Relaxed structures: GaAl3As4

In GaAl3As4, a fraction x of the Ga atoms was replaced by In. Every composition used one cell of 16 atoms with 2 of these sites, and the atoms and the lattice relaxed.

InGaAl6As8 (P1), relaxed in PBEsol (VASP):
16
Lattice="6.7177 -2.0266 -0.0005 -1.2232 4.0509 6.9066 -1.2202 -4.05 6.9073" pbc="T T T"
Al 3.059 -2.01 1.705
As 3.669 0 3.019
As 0.044 0.088 4.803
Ga 2.442 -4.064 5.201
Al 2.471 0.008 5.186
As 3.057 -2.028 6.474
As 3.084 2.023 6.478
Al -1.217 -4.044 6.905
Al -1.22 -0.005 6.902
As -0.56 2.031 8.098
As -0.62 -2.029 8.194
Al 1.811 -2.042 8.62
As 2.31 0 9.903
Al -1.828 -2.027 10.355
In 4.88 0 10.355
As -1.196 -0.086 11.713

InAl3As4 (Cc), relaxed in PBEsol (VASP):
{"group": "Cc", "cell": {"a": 14.158, "b": 8.172, "c": 7.075, "beta": 109.47}, "sites": [["Al", "4a", 0.125, 0.1224, 0.5005], ["Al", "4a", 0.3725, 0.1248, 0.9965], ["Al", "4a", 0.376, 0.3751, 0.5047], ["As", "4a", 0.0559, 0.3646, 0.609], ["As", "4a", 0.0602, 0.1123, 0.1348], ["As", "4a", 0.3113, 0.125, 0.6234], ["As", "4a", 0.3206, 0.3745, 0.1333], ["In", "4a", 0.1248, 0.3704, 0.9997]]}
